Crystal record: Hf3W3Al2C4 (P-3m1)

This crystal was derived from Ti3W3Al2C4 (P-3m1; itself made from Ta3AlC2 by substitution) by replacing Ti by Hf.

Structure relaxed by PBE in a DFT program. Relaxed separately: the machine-learned potential PET-OMat-S.

Computing times, on virtual CPUs of a shared Intel Xeon (Granite Rapids) server
Method | k-points | One run
PBE | 12×12×2 | 72 s on 1 CPU
PET-OMat-S | n/a | under 1 s on 1 CPU
One run is the wall time to compute the 12-atom cell from scratch, at fixed geometry with those k-points, plus any analysis of its bands, orbitals and charges, which differs between methods.

The density of states is a broadened average over interpolated bands, and can be 20% or more from the value at the Fermi level itself. The formation energy's elemental references include diamond-cubic C.

The crystal is trigonal (P-3m1). Its primitive cell in extended XYZ format, in Å:
12
Lattice="1.5667 0 2.7136 -3.1334 0 0 0 -19.2071 0" pbc="T T T"
C 0 -8.201 1.809
C 0 -1.256 1.809
C -1.567 -11.006 0.905
C -1.567 -17.951 0.905
Al 0 -4.898 0
Al 0 -14.309 0
Hf -1.567 -2.531 0.905
Hf 0 -16.676 1.809
Hf 0 -9.604 0
W 0 -12.188 1.809
W -1.567 -7.019 0.905
W 0 0 0

Property | PBE | PET-OMat-S
Formation energy (eV/atom) | −0.448 | −0.458
Volume per atom (Å³) | 13.61 | 13.67
Bulk modulus (GPa) | n/a | 197
Density of states within 0.4 eV of E_F (states/eV per atom) | 0.37 | n/a
Highest phonon at Γ (cm⁻¹) | 669 | 660

It has no band gap in PBE, and the states at the Fermi level are mainly W d and Hf d.

At 0 K, PBE finds no imaginary vibration at the zone centre.